Relaxed structures: BaCl2

Biaxial strain was applied to BaCl2 in the (100) plane. Positive strain is tensile. The atoms and the rest of the lattice relaxed, so that the only stress is the imposed one.

BaCl2 (Pnma), -0.75% biaxial strain in the (100) plane, relaxed in PBEsol (Quantum ESPRESSO):
{"group": "Pnma", "cell": {"a": 7.839, "b": 4.651, "c": 9.29}, "sites": [["Ba", "4c", 0.2488, 0.25, 0.8812], ["Cl", "4c", 0.03, 0.25, 0.1697], ["Cl", "4c", 0.141, 0.25, 0.5691]]}

BaCl2 (Pnma), +0.75% biaxial strain in the (100) plane, relaxed in PBEsol (Quantum ESPRESSO):
{"group": "Pnma", "cell": {"a": 7.724, "b": 4.721, "c": 9.43}, "sites": [["Ba", "4c", 0.2472, 0.25, 0.884], ["Cl", "4c", 0.0274, 0.25, 0.1698], ["Cl", "4c", 0.1441, 0.25, 0.5709]]}

BaCl2 (Pnma), +1.5% biaxial strain in the (100) plane, relaxed in PBEsol (Quantum ESPRESSO):
{"group": "Pnma", "cell": {"a": 7.669, "b": 4.757, "c": 9.5}, "sites": [["Ba", "4c", 0.2463, 0.25, 0.8857], ["Cl", "4c", 0.0258, 0.25, 0.1696], ["Cl", "4c", 0.1455, 0.25, 0.572]]}

BaCl2 (Pnma), +1.5% biaxial strain in the (100) plane, other dimensions held, relaxed in PBEsol (Quantum ESPRESSO):
{"group": "Pnma", "cell": {"a": 7.781, "b": 4.757, "c": 9.5}, "sites": [["Ba", "4c", 0.2468, 0.25, 0.8864], ["Cl", "4c", 0.0243, 0.25, 0.1673], ["Cl", "4c", 0.1434, 0.25, 0.5729]]}
